Relaxed structures: Li6Hf2O7

Biaxial strain was applied to Li6Hf2O7 in the (001) plane. Positive strain is tensile. Indices refer to the conventional cell of the ordered crystal (C2/c). The atoms and the rest of the lattice relaxed, so that the only stress is the imposed one.

Li6Hf2O7 (C2/c), relaxed in PBE (VASP):
{"group": "C2/c", "cell": {"a": 10.426, "b": 5.98, "c": 10.183, "beta": 100.38}, "sites": [["Hf", "8f", 0.1835, 0.3775, 0.3646], ["Li", "8f", 0.0617, 0.1445, 0.0849], ["Li", "8f", 0.0667, 0.4009, 0.6023], ["Li", "8f", 0.2066, 0.1297, 0.8948], ["O", "4e", 0, 0.3469, 0.25], ["O", "8f", 0.1215, 0.3781, 0.9769], ["O", "8f", 0.1335, 0.1329, 0.5022], ["O", "8f", 0.249, 0.3881, 0.7448]]}

Li6Hf2O7 (C2/c), -3% biaxial strain in the (001) plane, relaxed in PBE (VASP):
{"group": "C2/c", "cell": {"a": 10.113, "b": 5.8, "c": 10.334, "beta": 99.98}, "sites": [["Hf", "8f", 0.1831, 0.3767, 0.3649], ["Li", "8f", 0.0591, 0.1418, 0.0853], ["Li", "8f", 0.0684, 0.3979, 0.6009], ["Li", "8f", 0.2064, 0.1279, 0.8956], ["O", "4e", 0, 0.3256, 0.25], ["O", "8f", 0.1198, 0.375, 0.9765], ["O", "8f", 0.1322, 0.1292, 0.5024], ["O", "8f", 0.2412, 0.3873, 0.7407]]}

Li6Hf2O7 (C2/c), -1.5% biaxial strain in the (001) plane, relaxed in PBE (VASP):
{"group": "C2/c", "cell": {"a": 10.27, "b": 5.89, "c": 10.255, "beta": 100.14}, "sites": [["Hf", "8f", 0.1835, 0.3771, 0.3648], ["Li", "8f", 0.0604, 0.1432, 0.085], ["Li", "8f", 0.0675, 0.4002, 0.6021], ["Li", "8f", 0.2064, 0.1286, 0.8953], ["O", "4e", 0, 0.3398, 0.25], ["O", "8f", 0.1208, 0.3764, 0.9767], ["O", "8f", 0.1326, 0.1312, 0.5023], ["O", "8f", 0.2464, 0.3887, 0.7428]]}

Li6Hf2O7 (C2/c), +1.5% biaxial strain in the (001) plane, relaxed in PBE (VASP):
{"group": "C2/c", "cell": {"a": 10.583, "b": 6.069, "c": 10.113, "beta": 100.64}, "sites": [["Hf", "8f", 0.1835, 0.3778, 0.3643], ["Li", "8f", 0.0633, 0.1459, 0.0853], ["Li", "8f", 0.066, 0.4014, 0.6022], ["Li", "8f", 0.207, 0.131, 0.8942], ["O", "4e", 0, 0.3514, 0.25], ["O", "8f", 0.1222, 0.3799, 0.9771], ["O", "8f", 0.1347, 0.1347, 0.502], ["O", "8f", 0.2492, 0.1132, 0.2532]]}

Li6Hf2O7 (C2/c), +3% biaxial strain in the (001) plane, relaxed in PBE (VASP):
{"group": "C2/c", "cell": {"a": 10.739, "b": 6.159, "c": 10.046, "beta": 100.88}, "sites": [["Hf", "8f", 0.1834, 0.378, 0.3642], ["Li", "8f", 0.0653, 0.4016, 0.6021], ["Li", "8f", 0.0655, 0.1476, 0.0862], ["Li", "8f", 0.2075, 0.1326, 0.8935], ["O", "4e", 0, 0.3549, 0.25], ["O", "8f", 0.1229, 0.3818, 0.9774], ["O", "8f", 0.1361, 0.1368, 0.5019], ["O", "8f", 0.2476, 0.1146, 0.2511]]}

Li6Hf2O7 (C2/c), +3% biaxial strain in the (001) plane, other dimensions held, relaxed in PBE (VASP):
{"group": "C2/c", "cell": {"a": 10.739, "b": 6.159, "c": 10.192, "beta": 100.68}, "sites": [["Hf", "8f", 0.1833, 0.3771, 0.364], ["Li", "8f", 0.0652, 0.1477, 0.0847], ["Li", "8f", 0.066, 0.4022, 0.6015], ["Li", "8f", 0.208, 0.1313, 0.8945], ["O", "4e", 0, 0.3535, 0.25], ["O", "8f", 0.1229, 0.3827, 0.9762], ["O", "8f", 0.1367, 0.1371, 0.5022], ["O", "8f", 0.2481, 0.1124, 0.2519]]}
